Relaxed structures: NaLiTa2O6

In NaLiTa2O6, every Na atom was replaced by K or Ag. Each began in the structure of NaLiTa2O6, and the atoms and the lattice relaxed within its symmetry.

NaLiTa2O6 (Cmmm), unstable to distortion according to a learned potential, relaxed in rSCAN (VASP):
{"group": "Cmmm", "cell": {"a": 7.653, "b": 7.691, "c": 3.941}, "sites": [["Li", "2c", 0, 0.5, 0.5], ["Na", "2d", 0, 0, 0.5], ["O", "4f", 0.25, 0.25, 0.5], ["O", "4g", 0.1852, 0.5, 0], ["O", "4i", 0, 0.1874, 0], ["Ta", "4e", 0.25, 0.25, 0]]}

KLiTa2O6 (Cmmm), unstable to distortion according to a learned potential, relaxed in rSCAN (VASP):
{"group": "Cmmm", "cell": {"a": 7.863, "b": 7.928, "c": 3.964}, "sites": [["K", "2d", 0, 0, 0.5], ["Li", "2c", 0, 0.5, 0.5], ["O", "4f", 0.25, 0.25, 0.5], ["O", "4g", 0.2227, 0.5, 0], ["O", "4i", 0, 0.2288, 0], ["Ta", "4e", 0.25, 0.25, 0]]}

AgLiTa2O6 (Cmmm), unstable to distortion according to a learned potential, relaxed in rSCAN (VASP):
{"group": "Cmmm", "cell": {"a": 7.721, "b": 7.746, "c": 3.947}, "sites": [["Ag", "2d", 0, 0, 0.5], ["Li", "2c", 0, 0.5, 0.5], ["O", "4f", 0.25, 0.25, 0.5], ["O", "4g", 0.1949, 0, 0], ["O", "4i", 0, 0.3127, 0], ["Ta", "4e", 0.25, 0.25, 0]]}

AgLiTa2O6 (Cmmm), held on the lattice of NaLiTa2O6, relaxed in rSCAN (VASP):
{"group": "Cmmm", "cell": {"a": 7.653, "b": 7.691, "c": 3.941}, "sites": [["Ag", "2d", 0, 0, 0.5], ["Li", "2c", 0, 0.5, 0.5], ["O", "4f", 0.25, 0.25, 0.5], ["O", "4g", 0.1836, 0.5, 0], ["O", "4i", 0, 0.1907, 0], ["Ta", "4e", 0.25, 0.25, 0]]}
